Orthorhombic FeCo2Ni4Cu from first principles

The starting structure is that of Ni3Fe (Pm-3m), with 1/2 of the Fe replaced by Cu and 1/3 of the Ni replaced by Co in one ordered arrangement.

Method
PBEsol: plane-wave DFT (VASP), gave the structure
MACE-MPA-0: machine-learned potential, relaxed for itself
r2SCAN: meta-GGA DFT (VASP), at the PBEsol geometry

Computing times, on virtual CPUs of a shared server
Method | k-points | One run
PBEsol (VASP) | 11×11×6 | 2.8 min on 8 CPUs
r2SCAN (VASP) | 11×11×6 | 9.9 min on 12 CPUs
MACE-MPA-0 | n/a | under 1 s on 1 CPU
One run is the wall time to compute the 8-atom cell from scratch, at fixed geometry with those k-points, plus any analysis of its bands, orbitals and charges, which differs between methods.

The density of states is a broadened average over interpolated bands, and can be 20% or more from the value at the Fermi level itself. The spins were started parallel, and another order may lie lower.

Properties
Property | Method and value
Formation energy (eV/atom) | PBEsol gives 0.008, MACE-MPA-0 gives 0.003
Spin moment per atom (μB) | PBEsol gives 1.00, r2SCAN gives 1.13
Volume per atom (Å³) | PBEsol gives 10.58, MACE-MPA-0 gives 11.22
Bulk modulus (GPa) | MACE-MPA-0 gives 192
Density of states at E_F (states/eV per atom) | PBEsol gives 0.93, r2SCAN gives 0.59

It has no band gap in PBEsol, and the states at the Fermi level are mainly Ni d and Co d.

Stability
At 0 K, MACE-MPA-0 finds no imaginary vibration in a supercell of 32 atoms.

Structure
The crystal is orthorhombic (Pmm2). Its primitive cell in POSCAR format:
FeCo2Ni4Cu
1.0
3.4971 0 0
0 3.5185 0
0 0 6.8774
Fe Co Ni Cu
1 2 4 1
Direct
0 0 0.0021
0 0.5 0.2505
0.5 0.5 0.495
0.5 0.5 0.0009
0.5 0 0.2477
0 0.5 0.7517
0.5 0 0.7517
0 0 0.5003